Orthorhombic BaNiPb2 from first principles

BaNiPb2 was built from BaNiSn2 (Cmcm) by replacing Sn by Pb.

PBEsol: plane-wave DFT, gave the structure
HSE06: hybrid DFT, relaxed for itself
SevenNet-l3i5: machine-learned potential, relaxed for itself
r2SCAN: meta-GGA DFT, relaxed for itself

Computing times, on virtual CPUs of a shared AMD EPYC server
Method | k-points | One run
PBEsol | 8×8×8 | 1.8 min on 1 CPU
r2SCAN | 8×8×8 | 1.8 min on 1 CPU
HSE06 | 7×7×7 | 78 s on 12 CPUs
HISS | 7×7×7 | 1.8 min on 12 CPUs
SevenNet-l3i5 | n/a | under 1 s on 1 CPU
One run is the wall time to compute the 8-atom cell from scratch, at fixed geometry with those k-points, plus any analysis of its bands, orbitals and charges, which differs between methods.

The properties listed below are for a state with no moment on Ni. HSE06 tends to make a metal's bands too wide and its moments too large, so a GGA is often nearer to measurement. The density of states is a broadened average over interpolated bands, and can be 20% or more from the value at the Fermi level itself.

Property | PBEsol | HSE06 | SevenNet-l3i5 | r2SCAN
Formation energy (eV/atom) | −0.318 | −0.358 | −0.308 | −0.385
Volume per atom (Å³) | 27.35 | 28.14 | 29.55 | 28.32
Bulk modulus (GPa) | 53 | 49 | 42 | 50
Density of states at E_F (states/eV per atom) | 0.68 | 0.51 | n/a | 0.65
Shear modulus (GPa) | 23 | 24 | 5 | 24
Debye temperature from elasticity (K) | 175 | 178 | 85 | 177
Highest phonon at Γ (cm⁻¹) | 188 | 167 | 153 | 177

It has no band gap in PBEsol, and the states at the Fermi level are mainly Pb p and Ni d. It has none in HSE06 or HISS either.

At 0 K, PBEsol finds no imaginary vibration at the zone centre.

data_BaNiPb2
_symmetry_space_group_name_H-M 'Cmcm'
_symmetry_Int_Tables_number 63
_cell_length_a 4.865
_cell_length_b 18.729
_cell_length_c 4.802
_cell_angle_alpha 90
_cell_angle_beta 90
_cell_angle_gamma 90
loop_
_atom_site_label
_atom_site_fract_x
_atom_site_fract_y
_atom_site_fract_z
Ni1 0 0.6865 0.25
Pb1 0 0.5497 0.25
Pb2 0 0.2514 0.25
Ba1 0 0.109 0.75